Relaxed structures: ZnNi3O4

One point defect at a time was put into ZnNi3O4: O vacancy (next to 4 Ni and 2 Zn); Zn vacancy; Ni vacancy. The perfect cell has 32 atoms. Its lattice was held, and the atoms relaxed.

A neutral O vacancy (next to 4 Ni and 2 Zn) in ZnNi3O4 (R-3m), 32-atom cell, spin-polarized, relaxed in PBEsol:
{"group": "C2/m", "cell": {"a": 10.196, "b": 5.887, "c": 10.157, "beta": 109.55}, "sites": [["Ni", "4i", 0.1239, 0, 0.8752], ["Ni", "4i", 0.1251, 0.5, 0.376], ["Ni", "8j", 0.122, 0.2619, 0.1201], ["Ni", "8j", 0.126, 0.2519, 0.6279], ["O", "2a", 0, 0, 0], ["O", "2c", 0, 0, 0.5], ["O", "2d", 0, 0.5, 0.5], ["O", "4e", 0.25, 0.25, 0], ["O", "4f", 0.25, 0.25, 0.5], ["O", "4i", 0.2456, 0.5, 0.7509], ["O", "4i", 0.2475, 0.5, 0.2461], ["O", "8j", 0.0003, 0.2524, 0.2475], ["Zn", "4i", 0.1118, 0.5, 0.8892], ["Zn", "4i", 0.1264, 0, 0.3725]]}

A neutral Zn vacancy in ZnNi3O4 (R-3m), 32-atom cell, spin-polarized, relaxed in PBEsol:
{"group": "R-3m", "cell": {"a": 5.887, "c": 28.715}, "sites": [["Ni", "9d", 0, 0.5, 0.5], ["Ni", "9e", 0, 0.5, 0], ["Ni", "18h", 0.0094, 0.5047, 0.7462], ["O", "6c", 0, 0, 0.1248], ["O", "6c", 0, 0, 0.3744], ["O", "18h", 0.002, 0.501, 0.1249], ["O", "18h", 0.0109, 0.5054, 0.3755], ["Zn", "3b", 0, 0, 0.5], ["Zn", "6c", 0, 0, 0.2494]]}

A neutral Ni vacancy in ZnNi3O4 (R-3m), 32-atom cell, spin-polarized, relaxed in PBEsol:
{"group": "C2/m", "cell": {"a": 10.196, "b": 5.887, "c": 10.157, "beta": 109.55}, "sites": [["Ni", "2a", 0, 0, 0], ["Ni", "4e", 0.25, 0.25, 0], ["Ni", "4f", 0.25, 0.25, 0.5], ["Ni", "4i", 0.2466, 0.5, 0.2461], ["Ni", "8j", 0.0006, 0.253, 0.2556], ["O", "4i", 0.1209, 0, 0.8783], ["O", "4i", 0.1253, 0.5, 0.8747], ["O", "4i", 0.1255, 0, 0.376], ["O", "4i", 0.1294, 0.5, 0.3673], ["O", "8j", 0.1289, 0.2567, 0.1291], ["O", "8j", 0.1378, 0.2235, 0.6378], ["Zn", "2b", 0, 0.5, 0], ["Zn", "2c", 0, 0, 0.5], ["Zn", "4i", 0.241, 0.5, 0.7402]]}
